Magnetic moments of SrLaVO4 (Aem2)

The starting structure is Materials Project mp-1272417.

VASP relaxed the atoms and the lattice in PBE+U, with PBE PAW potentials (O, V_pv, Sr_sv, La), a 520 eV cutoff, Gaussian smearing of 0.05 eV, U = 3.25 eV on V d and 4×5×5 k-points along the computed cell's own vectors. r2SCAN was run once at that geometry, with no U, from the same starting spins. The spins are collinear and spin–orbit coupling is left out, so no moment has an orbital part. An atom's moment is the part within a sphere round it, so the atoms' moments needn't add up to the cell's. In a test, such moments on V to Ni lay typically 0.2 to 0.4 μB from measured ordered moments. In a test, a search of spin orders like the one below ended with antiparallel spins for three in four known antiferromagnets, and with parallel ones for seven in eight ferromagnets.

Computing times, on virtual CPUs of a shared Intel Xeon server
Method | k-points | Work | Runs | Total CPU time
PBE+U (VASP) | 4×5×5 | 1 cell of 14 atoms, relaxed | 6 | 4.6 h
r2SCAN (VASP) | 4×5×5 | 1 cell of 14 atoms, fixed geometry | 1 | 49 min
A total includes any relaxation, mostly from another method's geometry, and further runs for band edges, spin states, other properties or references, whose cells and meshes can differ.

The PBE+U formation energy is against the pure elements, each relaxed by the same method but with no U on V. It includes the fitted corrections of Wang et al. (2021) that the Materials Project uses: −0.687 eV for each O and −1.700 eV for each V. In a test on known compounds, such values lay typically 0.05 eV per atom from measured enthalpies, and over 0.18 in one case of ten. It doesn't show whether the crystal is stable against other compounds.

The crystal is orthorhombic (Aem2). Its 14-atom cell in fractional coordinates:
a, b, c = 5.692, 6.848, 6.848 Å; α, β, γ = 47.79°, 90°, 90°
O 0.6917 0.6658 0.1658
O 0.3083 0.1658 0.6658
O 0.2121 0.8269 0.3269
O 0.7879 0.3269 0.8269
O 0.5 0.2396 0.2396
O 0 0.7701 0.7701
O 0.5 0.7396 0.7396
O 0 0.2701 0.2701
V 0.2506 0.9975 0.4975
V 0.7494 0.4975 0.9975
Sr 0.7617 0.8569 0.3569
Sr 0.2383 0.3569 0.8569
La 0.2691 0.6431 0.1431
La 0.7309 0.1431 0.6431

Spin moments in μB, in the same order of atoms:
PBE+U: 0.00 0.00 0.00 0.00 0.00 −0.01 0.00 −0.01 1.84 1.84 0.00 0.00 0.02 0.02
r2SCAN: 0.01 0.01 0.01 0.01 −0.01 −0.01 −0.01 −0.01 1.80 1.80 0.01 0.01 0.02 0.02

Net spin moment of the 14-atom cell: PBE+U gives 4.00 μB, r2SCAN gives 4.00 μB
Formation energy: PBE+U gives −3.236 eV/atom
Volume: PBE+U gives 14.12 Å³ per atom

In PBE+U the state given has parallel spins, and a gap at the computed k-points. Its spins started with sizes of 3 μB on V. The crystal was first relaxed from a start with parallel spins, and two other patterns of signs were then tried at that geometry. The first state is the one given. The nearest other had antiparallel spins that cancel, and lay within 1 meV per atom of V of it, above or below. So small a difference leaves the true order open. The relaxation kept the symmetry of the atoms and their starting spins. Any distortions of under 0.02 Å were then averaged out.